Computed properties of Co2SbAsS2 (P21)

The starting structure is that of CoSbS (P2_13), with half of the Sb replaced by As in one ordered arrangement.

Method
Quantum ESPRESSO relaxed the cell in PBE, with GBRV 1.5 ultrasoft PBE pseudopotentials, cutoffs of 40 Ry for the orbitals and 320 Ry for the density, and Gaussian smearing of 0.02 eV. A copy was also relaxed with the machine-learned potential PET-OMat-S.

Computing times, on virtual CPUs of a shared server
Method | k-points | One run
PBE (Quantum ESPRESSO) | 5×5×5 | 2.2 min on 8 CPUs
PET-OMat-S | n/a | under 1 s on 1 CPU
One run is the wall time to compute the 12-atom cell from scratch, at fixed geometry with those k-points, plus any analysis of its bands, orbitals and charges, which differs between methods.

The properties listed below are for a state with no moment on Co. The formation energy's elemental references include the S8 molecule. In PBE, the valence edge lies off the points of symmetry and was only roughly located, which at times puts the hole mass 10% or more off.

Structure
data_Co2SbAsS2
_symmetry_space_group_name_H-M 'P21'
_symmetry_Int_Tables_number 4
_cell_length_a 5.724
_cell_length_b 5.728
_cell_length_c 5.735
_cell_angle_alpha 90
_cell_angle_beta 90.85
_cell_angle_gamma 90
loop_
_atom_site_label
_atom_site_fract_x
_atom_site_fract_y
_atom_site_fract_z
S1 0.8766 0.1241 0.1219
S2 0.3811 0.3815 0.3625
Co1 0.5202 0.0123 0.2538
Co2 0.0071 0.4843 0.2265
As1 0.6221 0.6237 0.1262
Sb1 0.1281 0.8741 0.3768

Properties
Property | PBE | PET-OMat-S
Band gap (eV) | 0.51 | n/a
Formation energy (eV/atom) | −0.360 | −0.376
Volume per atom (Å³) | 15.67 | 15.59
Bulk modulus (GPa) | n/a | 124
Harmonic-mean hole mass (m_e) | 0.53 | n/a

In PBE the gap is indirect; the valence edge is mainly Co d and S p; the conduction edge is mainly Co d.

Stability
At 0 K, PET-OMat-S finds no imaginary vibration at the zone centre.